Relaxed structures: Nb5Ag

A uniaxial stress strained Nb5Ag along [001]. Positive strain is tensile. The atoms and the rest of the lattice relaxed, so that the only stress is the imposed one.

Nb5Ag (Cmmm), -1.6% uniaxial strain along [001], relaxed in r2SCAN (VASP):
{"group": "Cmmm", "cell": {"a": 4.717, "b": 13.592, "c": 3.317}, "sites": [["Ag", "2c", 0, 0.5, 0.5], ["Nb", "2a", 0, 0, 0], ["Nb", "4i", 0, 0.326, 0], ["Nb", "4j", 0, 0.1631, 0.5]]}

Nb5Ag (Cmmm), -1.6% uniaxial strain along [001], relaxed in PBEsol (GPAW):
{"group": "Cmmm", "cell": {"a": 4.654, "b": 13.493, "c": 3.291}, "sites": [["Ag", "2c", 0, 0.5, 0.5], ["Nb", "2a", 0, 0, 0], ["Nb", "4i", 0, 0.3263, 0], ["Nb", "4j", 0, 0.1629, 0.5]]}

Nb5Ag (Cmmm), -0.8% uniaxial strain along [001], relaxed in r2SCAN (VASP):
{"group": "Cmmm", "cell": {"a": 4.7, "b": 13.561, "c": 3.344}, "sites": [["Ag", "2c", 0, 0.5, 0.5], ["Nb", "2a", 0, 0, 0], ["Nb", "4i", 0, 0.3262, 0], ["Nb", "4j", 0, 0.163, 0.5]]}

Nb5Ag (Cmmm), -0.8% uniaxial strain along [001], relaxed in PBEsol (GPAW):
{"group": "Cmmm", "cell": {"a": 4.64, "b": 13.456, "c": 3.317}, "sites": [["Ag", "2c", 0, 0.5, 0.5], ["Nb", "2a", 0, 0, 0], ["Nb", "4i", 0, 0.3265, 0], ["Nb", "4j", 0, 0.1628, 0.5]]}

Nb5Ag (Cmmm), +0.8% uniaxial strain along [001], relaxed in r2SCAN (VASP):
{"group": "Cmmm", "cell": {"a": 4.668, "b": 13.496, "c": 3.398}, "sites": [["Ag", "2c", 0, 0.5, 0.5], ["Nb", "2a", 0, 0, 0], ["Nb", "4i", 0, 0.3268, 0], ["Nb", "4j", 0, 0.1627, 0.5]]}

Nb5Ag (Cmmm), +0.8% uniaxial strain along [001], relaxed in PBEsol (GPAW):
{"group": "Cmmm", "cell": {"a": 4.61, "b": 13.385, "c": 3.371}, "sites": [["Ag", "2c", 0, 0.5, 0.5], ["Nb", "2a", 0, 0, 0], ["Nb", "4i", 0, 0.327, 0], ["Nb", "4j", 0, 0.1625, 0.5]]}

Nb5Ag (Cmmm), +1.6% uniaxial strain along [001], relaxed in r2SCAN (VASP):
{"group": "Cmmm", "cell": {"a": 4.651, "b": 13.463, "c": 3.425}, "sites": [["Ag", "2c", 0, 0.5, 0.5], ["Nb", "2a", 0, 0, 0], ["Nb", "4i", 0, 0.3271, 0], ["Nb", "4j", 0, 0.1625, 0.5]]}

Nb5Ag (Cmmm), +1.6% uniaxial strain along [001], relaxed in PBEsol (GPAW):
{"group": "Cmmm", "cell": {"a": 4.593, "b": 13.352, "c": 3.398}, "sites": [["Ag", "2c", 0, 0.5, 0.5], ["Nb", "2a", 0, 0, 0], ["Nb", "4i", 0, 0.3273, 0], ["Nb", "4j", 0, 0.1623, 0.5]]}

Nb5Ag (Cmmm), +1.6% uniaxial strain along [001], other dimensions held, relaxed in r2SCAN (VASP):
{"group": "Cmmm", "cell": {"a": 4.685, "b": 13.528, "c": 3.425}, "sites": [["Ag", "2c", 0, 0.5, 0.5], ["Nb", "2a", 0, 0, 0], ["Nb", "4i", 0, 0.3267, 0], ["Nb", "4j", 0, 0.1627, 0.5]]}

Nb5Ag (Cmmm), +1.6% uniaxial strain along [001], other dimensions held, relaxed in PBEsol (GPAW):
{"group": "Cmmm", "cell": {"a": 4.625, "b": 13.419, "c": 3.398}, "sites": [["Ag", "2c", 0, 0.5, 0.5], ["Nb", "2a", 0, 0, 0], ["Nb", "4i", 0, 0.327, 0], ["Nb", "4j", 0, 0.1625, 0.5]]}
